Relaxed structures from a DFT study of SiGe (F-43m) with N on 6.25% of the Si sites (1.5×10²¹ cm⁻³); ordered alloy, periodic array of neutral dopants, at the undoped r2SCAN lattice

They can include metastable forms, forms that only their symmetry keeps from distorting, and reference structures, such as a clean host or a free molecule. Many lattices were held, and may come from another functional.

A doped cell (Ge16Si15N), relaxed in r2SCAN on the undoped crystal's lattice:
{"group": "I-43m", "cell": {"a": 11.094}, "sites": [["Ge", "8c", 0.1113, 0.1113, 0.8887], ["Ge", "24g", 0.1247, 0.3724, 0.6276], ["N", "2a", 0, 0, 0], ["Si", "6b", 0, 0, 0.5], ["Si", "24g", 0.0015, 0.2453, 0.2453]]}
